Tetragonal W8AlC3 from first principles

This crystal was built from W2B (I4/mcm) by replacing B by Al, then replacing 75% of the Al by C in an ordered pattern.

We optimised the atoms and lattice with plane-wave r2SCAN in our DFT code, keeping the symmetry. For comparison we relaxed it with the hybrid HSE06 (our DFT code) and PBEsol (our DFT code).

Computing times, on virtual CPUs of a shared AMD EPYC server
Method | k-points | One run
r2SCAN (our DFT code) | 7×5×5 | 48 s on 1 CPU
PBEsol (our DFT code) | 7×5×5 | 30 s on 1 CPU
MS2 (VASP) | 7×5×5 | not given
MS-PBEl (VASP) | 7×5×5 | not given
HSE06 (our DFT code) | 7×5×5 | 87 s on 4 CPUs
One run is the wall time to compute the 12-atom cell from scratch, at fixed geometry with those k-points, plus any analysis of its bands, orbitals and charges, which differs between methods.

A machine-learned potential finds that this structure, once disturbed, distorts and gains at least 69 meV per atom. The formation energy's elemental references include diamond-cubic C. HSE06 tends to make a metal's bands too wide and its moments too large, so a GGA is often nearer to measurement. The density of states is a broadened average over interpolated bands, and can be 20% or more from the value at the Fermi level itself.

data_W8AlC3
_symmetry_space_group_name_H-M 'P422'
_symmetry_Int_Tables_number 89
_cell_length_a 5.526
_cell_length_b 5.526
_cell_length_c 4.994
_cell_angle_alpha 90
_cell_angle_beta 90
_cell_angle_gamma 90
loop_
_atom_site_label
_atom_site_fract_x
_atom_site_fract_y
_atom_site_fract_z
C1 0 0 0.5
C2 0.5 0.5 0
Al1 0 0 0
C3 0.5 0.5 0.5
W1 0.3437 0.1874 0.2574

Formation energy (eV/atom): r2SCAN gives 0.408, HSE06 gives 0.442, PBEsol gives 0.354
Volume per atom (Å³): r2SCAN gives 12.71, HSE06 gives 12.59, PBEsol gives 12.55
Bulk modulus (GPa): HSE06 gives 323, PBEsol gives 316
Density of states within 0.4 eV of E_F (states/eV per atom): r2SCAN gives 0.48, HSE06 gives 0.41, PBEsol gives 0.51
Shear modulus (GPa): PBEsol gives 104
Debye temperature from elasticity (K): PBEsol gives 357

It has no band gap in r2SCAN, and the states at the Fermi level are mainly W d. It has none in HSE06 either.

At 0 K, r2SCAN finds no imaginary vibration at the zone centre, though the machine-learned potential MACE-MPA-0 finds it unstable, with imaginary vibration at the zone centre (down to 270i cm⁻¹). In r2SCAN it is unstable against its elements.